Er3Nd5CoGa3 (P63mc)

The starting structure is that of Nd8CoGa3 (P63mc), with the Nd on one of its sites replaced by Er.

Method
VASP relaxed the atoms and the lattice in PBE, with PBE PAW potentials (Co, Ga_d, Nd_3, Er_3), a 520 eV cutoff, Gaussian smearing of 0.1 eV and 3×3×4 k-points along the computed cell's own vectors. The spins are collinear and spin–orbit coupling is left out, so no moment has an orbital part. An atom's moment is the part within a sphere round it, so the atoms' moments needn't add up to the cell's.

Computing times, on virtual CPUs of a shared server
Method | k-points | Work | Runs | Total CPU time
PBE (VASP) | 3×3×4 | 1 cell of 24 atoms, relaxed | 4 | 7.9 h
A total includes any relaxation, mostly from another method's geometry, and further runs for band edges, spin states, other properties or references, whose cells and meshes can differ.

The 4f electrons of Nd are frozen in the core, as in Nd³⁺, so no computed moment includes theirs. By Hund's rules the free ion has 3.27 μB, from spin and orbit together, and a crystal's field can lower that. The 4f electrons of Er are frozen in the core, as in Er³⁺, so no computed moment includes theirs. By Hund's rules the free ion has 9 μB, from spin and orbit together, and a crystal's field can lower that. The PBE formation energy is against the pure elements, each relaxed by the same method, and has no fitted corrections. In a test on known compounds, such values lay typically 0.05 eV per atom from measured enthalpies, and over 0.18 in one case of ten. It doesn't show whether the crystal is stable against other compounds.

Structure
The crystal is hexagonal, P63mc (No. 186), with a = 10.092 Å, c = 7.304 Å. These and the sites are of the conventional cell, and the computed one has 24 atoms.

Element | Site | Position | Spin moment in PBE, without the 4f electrons of Nd and Er (μB)
Co | 2b | 1/3, 2/3, 0.0483 | 0.00
Ga | 6c | 0.3231, 0.1615, 0.0508 | 0.00
Nd | 2b | 2/3, 1/3, 0.1764 | 0.00
Nd | 6c | 0.0753, 0.5376, 0.2884 | 0.00
Nd | 2a | 0, 0, 0.2715 | 0.00
Er | 6c | 0.3459, 0.1729, 0.4831 | 0.00

Results
Property | Method and value
Net spin moment of the 24-atom cell, without the 4f electrons of Nd and Er | PBE gives 0.00 μB
Formation energy | PBE gives −0.354 eV/atom
Volume | PBE gives 26.84 Å³ per atom

In PBE the state given has no atom with a moment of 0.1 μB or more, and no gap or one of under 0.1 eV. Its spins started with sizes of 2.5 μB on Co. The crystal was first relaxed from a start with parallel spins, and one other pattern of signs was then tried at that geometry. That ended with much the same moments as the first. An order that wasn't tried may lie lower. The relaxation kept the symmetry of the atoms and their starting spins. Any distortions of under 0.02 Å were then averaged out.